Relaxed structures: RuNiCu

A uniaxial stress strained RuNiCu along [100]. Positive strain is tensile. The atoms and the rest of the lattice relaxed, so that the only stress is the imposed one.

RuNiCu (I4mm), +0.5% uniaxial strain along [100], relaxed in PBE (VASP):
{"group": "Imm2", "cell": {"a": 2.586, "b": 2.601, "c": 11.029}, "sites": [["Cu", "2a", 0, 0, 0.0053], ["Ni", "2a", 0, 0, 0.6679], ["Ru", "2a", 0, 0, 0.3268]]}

RuNiCu (I4mm), +1% uniaxial strain along [100], relaxed in PBE (VASP):
{"group": "Imm2", "cell": {"a": 2.584, "b": 2.614, "c": 10.995}, "sites": [["Cu", "2b", 0, 0.5, 0.0053], ["Ni", "2b", 0, 0.5, 0.6679], ["Ru", "2b", 0, 0.5, 0.3268]]}

RuNiCu (I4mm), +1.5% uniaxial strain along [100], relaxed in PBE (VASP):
{"group": "Imm2", "cell": {"a": 2.583, "b": 2.626, "c": 10.959}, "sites": [["Cu", "2a", 0, 0, 0.0053], ["Ni", "2a", 0, 0, 0.6679], ["Ru", "2a", 0, 0, 0.3268]]}

RuNiCu (I4mm), +1.5% uniaxial strain along [100], other dimensions held, relaxed in PBE (VASP):
{"group": "Imm2", "cell": {"a": 2.588, "b": 2.626, "c": 11.062}, "sites": [["Cu", "2a", 0, 0, 0.0051], ["Ni", "2a", 0, 0, 0.6683], ["Ru", "2a", 0, 0, 0.3266]]}
